Relaxed structures: CdZnSe2

One point defect at a time was put into CdZnSe2: Zn vacancy (site 1 of 3); Zn interstitial. The perfect cell has 36 atoms. Its lattice was held, and the atoms relaxed.

A neutral Zn vacancy (site 1 of 3) in CdZnSe2 (C2), 36-atom cell, spin-polarized, relaxed in r2SCAN:
35
Lattice="-5.8839 0 5.885 2.9383 -8.8897 5.8814 2.9383 8.8897 5.8814" pbc="T T T"
Cd -0.001 -2.932 2.941
Zn -0.001 2.908 2.941
Se 1.537 -4.571 4.346
Se 1.399 1.403 4.316
Se -1.462 -1.321 4.451
Zn 2.922 -8.821 5.881
Zn 0.014 0.069 5.883
Cd -2.943 2.925 5.884
Se -4.424 -1.321 7.317
Se 1.482 -1.305 7.319
Se 1.537 -7.487 7.448
Se -1.418 1.394 7.407
Se 1.399 4.319 7.418
Se -1.552 -4.569 7.464
Cd -0.057 -2.842 8.849
Zn -2.939 -0.015 8.822
Zn 2.937 0.077 8.823
Zn 0.026 2.818 8.824
Zn -0.009 8.874 8.827
Se -1.53 -7.496 10.242
Se 1.538 -4.491 10.207
Se 1.374 1.329 10.206
Se -1.396 4.32 10.185
Se 4.392 -1.305 10.327
Se -1.448 -1.195 10.326
Cd -2.896 -2.885 11.693
Cd 2.887 -2.885 11.837
Cd -2.893 2.817 11.779
Cd 2.884 2.817 11.752
Cd -0.005 5.912 11.765
Se 1.438 -1.195 13.204
Se -1.547 -4.491 13.323
Se -1.383 1.329 13.324
Cd 0.047 -2.842 14.681
Zn -0.036 2.818 14.706

A neutral Zn vacancy (site 1 of 3) in CdZnSe2 (C2), 36-atom cell, spin-polarized, relaxed in PBEsol (doubtful):
35
Lattice="-5.8425 0 5.8413 2.9218 -8.8207 5.8418 2.9218 8.8207 5.8418" pbc="T T T"
Cd 0 -2.909 2.921
Zn 0 2.886 2.921
Se 1.531 -4.534 4.309
Se 1.398 1.397 4.294
Se -1.456 -1.311 4.415
Zn 2.906 -8.755 5.838
Zn 0.016 0.066 5.846
Cd -2.921 2.899 5.841
Se -4.387 -1.311 7.267
Se 1.481 -1.291 7.279
Se 1.525 -7.424 7.389
Se -1.527 -4.533 7.402
Se -1.405 1.386 7.364
Se 1.392 4.287 7.374
Cd -0.06 -2.817 8.794
Zn -2.907 -0.023 8.776
Zn 2.922 0.132 8.763
Zn 0.043 2.792 8.787
Se 1.531 -4.452 10.14
Se -1.394 4.287 10.123
Se -1.515 -7.435 10.161
Se 4.363 -1.291 10.246
Se 1.323 1.282 10.188
Se -1.408 -1.174 10.285
Cd -2.873 -2.861 11.604
Cd 2.865 2.79 11.641
Cd -2.864 2.79 11.725
Cd 0.001 5.861 11.683
Cd 2.874 -2.861 11.763
Se 1.409 -1.174 13.082
Se -1.529 -4.452 13.226
Se -1.322 1.282 13.179
Cd 0.062 -2.817 14.573
Zn 2.908 -0.023 14.591
Zn -0.041 2.792 14.58

A neutral Zn interstitial in CdZnSe2 (C2), 36-atom cell, relaxed in r2SCAN:
37
Lattice="-5.8839 0 5.885 2.9383 -8.8897 5.8814 2.9383 8.8897 5.8814" pbc="T T T"
Cd 0.002 -2.906 2.924
Zn -0.004 2.862 2.94
Se 1.543 -4.543 4.313
Se -1.498 -1.325 4.41
Se 1.393 1.435 4.373
Zn -0.02 0.03 5.834
Zn 2.938 -8.843 5.881
Cd -2.96 -2.952 5.892
Cd 2.938 -2.955 5.881
Cd -2.942 2.896 5.888
Cd 2.938 2.944 5.881
Zn 2.938 5.957 5.881
Se 1.445 -1.299 7.284
Se 1.535 -7.499 7.423
Se -1.546 -4.535 7.449
Se -4.303 -1.189 7.444
Se -1.414 1.349 7.381
Se 1.314 4.25 7.529
Zn 2.867 0.12 8.715
Zn -0.004 -8.85 8.824
Cd -0.004 -2.88 8.824
Zn -0.004 2.678 8.824
Zn -2.874 0.12 8.933
Se -1.322 4.25 10.118
Se -1.542 -7.499 10.225
Se 1.538 -4.535 10.199
Se 4.296 -1.189 10.203
Se 1.407 1.349 10.267
Se -1.452 -1.299 10.363
Cd 2.953 -2.952 11.756
Zn 0.013 0.03 11.813
Cd 2.934 2.896 11.76
Se 1.491 -1.325 13.237
Se -1.55 -4.543 13.334
Se -1.401 1.435 13.275
Cd -0.01 -2.906 14.724
Zn -0.003 2.862 14.708

A neutral Zn interstitial in CdZnSe2 (C2), 36-atom cell, relaxed in PBEsol:
37
Lattice="-5.8425 0 5.8413 2.9218 -8.8207 5.8418 2.9218 8.8207 5.8418" pbc="T T T"
Cd 0.006 -2.884 2.918
Zn -0.002 2.839 2.914
Se 1.533 -4.506 4.288
Se 1.396 1.428 4.341
Se -1.482 -1.309 4.38
Zn 2.922 -8.781 5.842
Cd 2.922 -2.934 5.842
Zn -0.006 0.03 5.794
Cd -2.923 2.876 5.84
Cd 2.922 2.929 5.842
Zn 2.922 5.891 5.842
Cd -2.914 -2.925 5.857
Se 1.44 -1.295 7.238
Se -1.404 1.34 7.324
Se 1.53 -7.442 7.368
Se -1.529 -4.504 7.4
Se -4.282 -1.199 7.379
Se 1.305 4.246 7.47
Zn 2.849 0.112 8.657
Zn 0.001 -8.777 8.762
Cd 0.001 -2.864 8.762
Zn 0.001 2.658 8.762
Zn -2.848 0.112 8.868
Se 1.53 -4.504 10.125
Se 4.284 -1.199 10.146
Se -1.304 4.246 10.055
Se -1.528 -7.442 10.157
Se 1.405 1.34 10.201
Se -1.439 -1.295 10.287
Cd 2.915 -2.925 11.668
Zn 0.008 0.03 11.731
Cd 2.924 2.876 11.685
Se 1.483 -1.309 13.145
Se -1.532 -4.506 13.237
Se -1.395 1.428 13.184
Cd -0.005 -2.884 14.607
Zn 0.003 2.839 14.611
